Computed properties of Co4GeBi (P-6m2)

Co4GeBi was derived from Co4GaBi (P-6m2; itself made from Co2Ge by substitution) by replacing Ga by Ge.

The geometry is from PBE (VASP, 500 eV cutoff) under symmetry constraints. Values from the machine-learned potential SevenNet-0 follow a separate relaxation.

Computing times, on virtual CPUs of a shared server
Method | k-points | One run
PBE (VASP) | 11×11×8 | 3.1 min on 8 CPUs
SevenNet-0 | n/a | under 1 s on 1 CPU
One run is the wall time to compute the 6-atom cell from scratch, at fixed geometry with those k-points, plus any analysis of its bands, orbitals and charges, which differs between methods.

A machine-learned potential finds that this structure, once disturbed, distorts and gains at least 152 meV per atom. The density of states is a broadened average over interpolated bands, and can be 20% or more from the value at the Fermi level itself. The spins were started parallel, and another order may lie lower.

Method | Formation energy (eV/atom) | Spin moment per atom (μB) | Volume per atom (Å³) | Density of states at E_F (states/eV per atom)
PBE | 0.298 | 0.34 | 13.45 | 1.18
SevenNet-0 | 0.234 | n/a | 13.68 | n/a

It has no band gap in PBE, and the states at the Fermi level are mainly Co d. Local-orbital LDA in the program CP2K disagrees on the spin moment per atom, giving 0.00 μB.

At 0 K, SevenNet-0 finds it unstable, with imaginary vibration at the zone centre (down to 96i cm⁻¹). In PBE it is unstable against its elements.

{"space_group": "P-6m2 (No. 187)", "abc_angstrom": [4.21, 4.21, 5.255], "angles": [90, 90, 120], "sites": [["Co", "1c", 0.3333, 0.6667, 0], ["Co", "2i", 0.6667, 0.3333, 0.268], ["Co", "1b", 0, 0, 0.5], ["Ge", "1d", 0.3333, 0.6667, 0.5], ["Bi", "1a", 0, 0, 0]]}